Monoclinic LaYRh2In4 from first principles

This crystal was modelled from LaRhIn2 (Cmcm) by making a 2 + 2 superlattice of La and Y (001) planes.

VASP relaxed the cell in r2SCAN, with PBE PAW potentials (Y_sv, Rh_pv, In_d, La), a 450 eV cutoff, Gaussian smearing of 0.1 eV. A copy was also relaxed with PBEsol (GPAW) and the machine-learned potential PET-OMat-S.

Computing times, on virtual CPUs of a shared Intel Xeon server
Method | k-points | One run
r2SCAN (VASP) | 7×7×2 | not given
r2SCAN (GPAW) | 7×7×2 | 14 min on 8 CPUs
PBEsol (GPAW) | 7×7×2 | 5.6 min on 8 CPUs
PET-OMat-S | n/a | under 1 s on 1 CPU
One run is the wall time to compute the 16-atom cell from scratch, at fixed geometry with those k-points, plus any analysis of its bands, orbitals and charges, which differs between methods.

The density of states is a broadened average over interpolated bands, and can be 20% or more from the value at the Fermi level itself.

The crystal is monoclinic (C2/m). Its primitive cell in POSCAR format:
LaYRh2In4
1.0
4.468 0 0
-2.234 5.0554 -0.0001
0 -0.0005 15.9176
Rh In Y La
4 8 2 2
Direct
0.7892 0.5784 0.1287
0.793 0.5859 0.622
0.2108 0.4216 0.3713
0.207 0.4141 0.878
0.3548 0.7095 0.0315
0.3511 0.7022 0.5181
0.6452 0.2905 0.4685
0.6489 0.2978 0.9819
0.6437 0.2874 0.2745
0.6509 0.3018 0.776
0.3563 0.7126 0.2255
0.3491 0.6982 0.724
0.0692 0.1384 0.1307
0.9308 0.8616 0.3693
0.0602 0.1205 0.6207
0.9398 0.8795 0.8793

Property | Method and value
Formation energy (eV/atom) | r2SCAN gives −0.751, PBEsol gives −0.673, PET-OMat-S gives −0.640
Volume per atom (Å³) | r2SCAN gives 22.47, PBEsol gives 21.75, PET-OMat-S gives 22.88
Bulk modulus (GPa) | PET-OMat-S gives 81
Density of states within 0.4 eV of E_F (states/eV per atom) | r2SCAN gives 0.47, PBEsol gives 0.51

It has no band gap in r2SCAN.

At 0 K, PET-OMat-S finds no imaginary vibration in a supercell of 64 atoms.